Relaxed structures: Sn2Si3C5

A uniaxial stress strained Sn2Si3C5 along [010]. Positive strain is tensile. Indices refer to the conventional cell of the ordered crystal (Cm). The atoms and the rest of the lattice relaxed, so that the only stress is the imposed one.

Sn2Si3C5 (Cm), -2.4% uniaxial strain along [010], relaxed in PBE (GPAW):
{"group": "Cm", "cell": {"a": 10.888, "b": 3.206, "c": 8.121, "beta": 118.72}, "sites": [["C", "2a", 0.127, 0.5, 0.4333], ["C", "2a", 0.192, 0, 0.7967], ["C", "2a", 0.3009, 0.5, 0.1706], ["C", "2a", 0.4024, 0, 0.6229], ["C", "2a", 0.4757, 0.5, 0.9687], ["Si", "2a", 0.2106, 0, 0.5698], ["Si", "2a", 0.2907, 0.5, 0.9337], ["Si", "2a", 0.4981, 0.5, 0.752], ["Sn", "2a", 0.0957, 0.5, 0.1451], ["Sn", "2a", 0.407, 0, 0.3573]]}

Sn2Si3C5 (Cm), -1.2% uniaxial strain along [010], relaxed in PBE (GPAW):
{"group": "Cm", "cell": {"a": 10.884, "b": 3.245, "c": 8.11, "beta": 118.97}, "sites": [["C", "2a", 0.1273, 0.5, 0.4338], ["C", "2a", 0.1922, 0, 0.7969], ["C", "2a", 0.3011, 0.5, 0.1711], ["C", "2a", 0.4027, 0, 0.6233], ["C", "2a", 0.4759, 0.5, 0.969], ["Si", "2a", 0.2106, 0, 0.5697], ["Si", "2a", 0.2905, 0.5, 0.9334], ["Si", "2a", 0.498, 0.5, 0.7517], ["Sn", "2a", 0.0952, 0.5, 0.1445], ["Sn", "2a", 0.4066, 0, 0.3567]]}

Sn2Si3C5 (Cm), +1.2% uniaxial strain along [010], relaxed in PBE (GPAW):
{"group": "Cm", "cell": {"a": 10.875, "b": 3.324, "c": 8.087, "beta": 119.47}, "sites": [["C", "2a", 0.128, 0.5, 0.4349], ["C", "2a", 0.1924, 0, 0.7972], ["C", "2a", 0.3015, 0.5, 0.172], ["C", "2a", 0.4032, 0, 0.6241], ["C", "2a", 0.4764, 0.5, 0.9696], ["Si", "2a", 0.2105, 0, 0.5695], ["Si", "2a", 0.2901, 0.5, 0.933], ["Si", "2a", 0.4978, 0.5, 0.751], ["Sn", "2a", 0.0942, 0.5, 0.1432], ["Sn", "2a", 0.4059, 0, 0.3555]]}

Sn2Si3C5 (Cm), +2.4% uniaxial strain along [010], relaxed in PBE (GPAW):
{"group": "Cm", "cell": {"a": 10.87, "b": 3.363, "c": 8.076, "beta": 119.73}, "sites": [["C", "2a", 0.0234, 0, 0.0301], ["C", "2a", 0.0965, 0.5, 0.3756], ["C", "2a", 0.1984, 0, 0.8276], ["C", "2a", 0.3075, 0.5, 0.2027], ["C", "2a", 0.3717, 0, 0.5646], ["Si", "2a", 0.0023, 0, 0.2492], ["Si", "2a", 0.21, 0, 0.0672], ["Si", "2a", 0.2895, 0.5, 0.4306], ["Sn", "2a", 0.0945, 0.5, 0.6451], ["Sn", "2a", 0.4063, 0, 0.8574]]}

Sn2Si3C5 (Cm), +2.4% uniaxial strain along [010], other dimensions held, relaxed in PBE (GPAW):
{"group": "Cm", "cell": {"a": 10.879, "b": 3.363, "c": 8.099, "beta": 119.22}, "sites": [["C", "2a", 0.0232, 0, 0.03], ["C", "2a", 0.0966, 0.5, 0.3757], ["C", "2a", 0.1983, 0, 0.8275], ["C", "2a", 0.3073, 0.5, 0.2025], ["C", "2a", 0.372, 0, 0.5649], ["Si", "2a", 0.0023, 0, 0.2492], ["Si", "2a", 0.2097, 0, 0.0668], ["Si", "2a", 0.2896, 0.5, 0.4307], ["Sn", "2a", 0.0947, 0.5, 0.6453], ["Sn", "2a", 0.4063, 0, 0.8574]]}
